Relaxed structures: NbNi3Te4

In NbNi3Te4, every Ni atom was replaced by Mn, Fe, Co or Cu. Each began in the structure of NbNi3Te4, and the atoms and the lattice relaxed within its symmetry.

NbNi3Te4 (P-43m), relaxed in PBEsol (Quantum ESPRESSO):
{"group": "P-43m", "cell": {"a": 5.66}, "sites": [["Nb", "1b", 0.5, 0.5, 0.5], ["Ni", "3c", 0, 0.5, 0.5], ["Te", "4e", 0.2278, 0.2278, 0.2278]]}

NbNi3Te4 (P-43m), relaxed in SG4 (VASP):
{"group": "P-43m", "cell": {"a": 5.616}, "sites": [["Nb", "1b", 0.5, 0.5, 0.5], ["Ni", "3c", 0, 0.5, 0.5], ["Te", "4e", 0.2265, 0.2265, 0.2265]]}

NbNi3Te4 (P-43m), relaxed in r2SCAN (VASP):
{"group": "P-43m", "cell": {"a": 5.755}, "sites": [["Nb", "1b", 0.5, 0.5, 0.5], ["Ni", "3c", 0, 0.5, 0.5], ["Te", "4e", 0.2347, 0.2347, 0.2347]]}

NbMn3Te4 (P-43m), spin-polarized, relaxed in r2SCAN (VASP):
{"group": "P-43m", "cell": {"a": 6.221}, "sites": [["Mn", "3c", 0, 0.5, 0.5], ["Nb", "1b", 0.5, 0.5, 0.5], ["Te", "4e", 0.243, 0.243, 0.243]]}

NbFe3Te4 (P-43m), spin-polarized, relaxed in r2SCAN (VASP):
{"group": "P-43m", "cell": {"a": 6.002}, "sites": [["Fe", "3c", 0, 0.5, 0.5], ["Nb", "1b", 0.5, 0.5, 0.5], ["Te", "4e", 0.2383, 0.2383, 0.2383]]}

NbCo3Te4 (P-43m), relaxed in SG4 (VASP):
{"group": "P-43m", "cell": {"a": 5.542}, "sites": [["Co", "3c", 0, 0.5, 0.5], ["Nb", "1b", 0.5, 0.5, 0.5], ["Te", "4e", 0.2231, 0.2231, 0.2231]]}

NbCo3Te4 (P-43m), relaxed in r2SCAN (VASP):
{"group": "P-43m", "cell": {"a": 5.671}, "sites": [["Co", "3c", 0, 0.5, 0.5], ["Nb", "1b", 0.5, 0.5, 0.5], ["Te", "4e", 0.2305, 0.2305, 0.2305]]}

NbCu3Te4 (P-43m), relaxed in PBEsol (Quantum ESPRESSO):
{"group": "P-43m", "cell": {"a": 5.862}, "sites": [["Cu", "3c", 0, 0.5, 0.5], ["Nb", "1b", 0.5, 0.5, 0.5], ["Te", "4e", 0.2382, 0.2382, 0.2382]]}
